Relaxed structures: SnTe3

In SnTe3, every Te atom was replaced by S or Se. Each began in the structure of SnTe3, and the atoms and the lattice relaxed within its symmetry.

SnTe3 (P4/nmm), relaxed in r2SCAN (our DFT code):
{"group": "P4/nmm", "origin": 2, "cell": {"a": 4.429, "c": 13.144}, "sites": [["Sn", "2c", 0.25, 0.25, 0.3751], ["Te", "2c", 0.25, 0.25, 0.1335], ["Te", "2c", 0.25, 0.25, 0.6079], ["Te", "2c", 0.25, 0.25, 0.8691]]}

SnTe3 (P4/nmm), relaxed in LDA+SOC (VASP):
{"group": "P4/nmm", "origin": 2, "cell": {"a": 4.382, "c": 12.752}, "sites": [["Sn", "2c", 0.25, 0.25, 0.3745], ["Te", "2c", 0.25, 0.25, 0.1304], ["Te", "2c", 0.25, 0.25, 0.612], ["Te", "2c", 0.25, 0.25, 0.871]]}

SnTe3 (P4/nmm), relaxed in MS2 (VASP):
{"group": "P4/nmm", "origin": 2, "cell": {"a": 4.386, "c": 12.773}, "sites": [["Sn", "2c", 0.25, 0.25, 0.3731], ["Te", "2c", 0.25, 0.25, 0.1301], ["Te", "2c", 0.25, 0.25, 0.6112], ["Te", "2c", 0.25, 0.25, 0.8704]]}

SnTe3 (P4/nmm), relaxed in mBEEF (VASP):
{"group": "P4/nmm", "origin": 2, "cell": {"a": 4.39, "c": 12.953}, "sites": [["Sn", "2c", 0.25, 0.25, 0.3759], ["Te", "2c", 0.25, 0.25, 0.1325], ["Te", "2c", 0.25, 0.25, 0.6111], ["Te", "2c", 0.25, 0.25, 0.8689]]}

SnTe3 (P4/nmm), relaxed in OFR2 (VASP):
{"group": "P4/nmm", "origin": 2, "cell": {"a": 4.389, "c": 12.923}, "sites": [["Sn", "2c", 0.25, 0.25, 0.3747], ["Te", "2c", 0.25, 0.25, 0.1323], ["Te", "2c", 0.25, 0.25, 0.6097], ["Te", "2c", 0.25, 0.25, 0.8699]]}

SnTe3 (P4/nmm), relaxed in HSE06 (our DFT code):
{"group": "P4/nmm", "origin": 2, "cell": {"a": 4.381, "c": 13.226}, "sites": [["Sn", "2c", 0.25, 0.25, 0.3746], ["Te", "2c", 0.25, 0.25, 0.131], ["Te", "2c", 0.25, 0.25, 0.6042], ["Te", "2c", 0.25, 0.25, 0.8702]]}

SnS3 (P4/nmm), unstable to distortion according to a learned potential, relaxed in r2SCAN (our DFT code):
{"group": "P4/nmm", "origin": 2, "cell": {"a": 3.621, "c": 13.409}, "sites": [["S", "2c", 0.25, 0.25, 0.1419], ["S", "2c", 0.25, 0.25, 0.6138], ["S", "2c", 0.25, 0.25, 0.8752], ["Sn", "2c", 0.25, 0.25, 0.3327]]}

SnS3 (P4/nmm), unstable to distortion according to a learned potential, relaxed in MS2 (VASP):
{"group": "P4/nmm", "origin": 2, "cell": {"a": 3.616, "c": 13.373}, "sites": [["S", "2c", 0.25, 0.25, 0.1415], ["S", "2c", 0.25, 0.25, 0.615], ["S", "2c", 0.25, 0.25, 0.8734], ["Sn", "2c", 0.25, 0.25, 0.3312]]}

SnS3 (P4/nmm), unstable to distortion according to a learned potential, relaxed in OFR2 (VASP):
{"group": "P4/nmm", "origin": 2, "cell": {"a": 3.614, "c": 12.794}, "sites": [["S", "2c", 0.25, 0.25, 0.1337], ["S", "2c", 0.25, 0.25, 0.6078], ["S", "2c", 0.25, 0.25, 0.8776], ["Sn", "2c", 0.25, 0.25, 0.3344]]}

SnS3 (P4/nmm), unstable to distortion according to a learned potential, relaxed in HSE06 (our DFT code):
{"group": "P4/nmm", "origin": 2, "cell": {"a": 3.594, "c": 13.861}, "sites": [["S", "2c", 0.25, 0.25, 0.1458], ["S", "2c", 0.25, 0.25, 0.6187], ["S", "2c", 0.25, 0.25, 0.8686], ["Sn", "2c", 0.25, 0.25, 0.3284]]}

SnS3 (P4/nmm), unstable to distortion according to a learned potential, relaxed in LDA (CP2K):
{"group": "P4/nmm", "origin": 2, "cell": {"a": 3.577, "c": 12.298}, "sites": [["S", "2c", 0.25, 0.25, 0.1248], ["S", "2c", 0.25, 0.25, 0.6041], ["S", "2c", 0.25, 0.25, 0.883], ["Sn", "2c", 0.25, 0.25, 0.334]]}

SnSe3 (P4/nmm), relaxed in r2SCAN (our DFT code):
{"group": "P4/nmm", "origin": 2, "cell": {"a": 3.857, "c": 14.136}, "sites": [["Se", "2c", 0.25, 0.25, 0.147], ["Se", "2c", 0.25, 0.25, 0.6101], ["Se", "2c", 0.25, 0.25, 0.8776], ["Sn", "2c", 0.25, 0.25, 0.3403]]}

SnSe3 (P4/nmm), relaxed in PBEsol (our DFT code) (doubtful: it relaxed to a cell whose proportions differ from the given one's by over 8%):
{"group": "P4/nmm", "origin": 2, "cell": {"a": 3.865, "c": 13.02}, "sites": [["Se", "2c", 0.25, 0.25, 0.1362], ["Se", "2c", 0.25, 0.25, 0.598], ["Se", "2c", 0.25, 0.25, 0.8753], ["Sn", "2c", 0.25, 0.25, 0.3483]]}

SnSe3 (P4/nmm), relaxed in LDA+SOC (VASP) (doubtful: it relaxed to a cell whose proportions differ from the given one's by over 8%):
{"group": "P4/nmm", "origin": 2, "cell": {"a": 3.891, "c": 12.408}, "sites": [["Se", "2c", 0.25, 0.25, 0.13], ["Se", "2c", 0.25, 0.25, 0.598], ["Se", "2c", 0.25, 0.25, 0.8742], ["Sn", "2c", 0.25, 0.25, 0.3548]]}

SnSe3 (P4/nmm), relaxed in MS2 (VASP):
{"group": "P4/nmm", "origin": 2, "cell": {"a": 3.839, "c": 13.883}, "sites": [["Se", "2c", 0.25, 0.25, 0.1513], ["Se", "2c", 0.25, 0.25, 0.6049], ["Se", "2c", 0.25, 0.25, 0.8713], ["Sn", "2c", 0.25, 0.25, 0.3477]]}

SnSe3 (P4/nmm), relaxed in OFR2 (VASP):
{"group": "P4/nmm", "origin": 2, "cell": {"a": 3.841, "c": 13.567}, "sites": [["Se", "2c", 0.25, 0.25, 0.1428], ["Se", "2c", 0.25, 0.25, 0.6045], ["Se", "2c", 0.25, 0.25, 0.8784], ["Sn", "2c", 0.25, 0.25, 0.3438]]}

SnSe3 (P4/nmm), relaxed in HSE06 (our DFT code):
{"group": "P4/nmm", "origin": 2, "cell": {"a": 3.832, "c": 14.28}, "sites": [["Se", "2c", 0.25, 0.25, 0.1477], ["Se", "2c", 0.25, 0.25, 0.6117], ["Se", "2c", 0.25, 0.25, 0.8733], ["Sn", "2c", 0.25, 0.25, 0.3366]]}
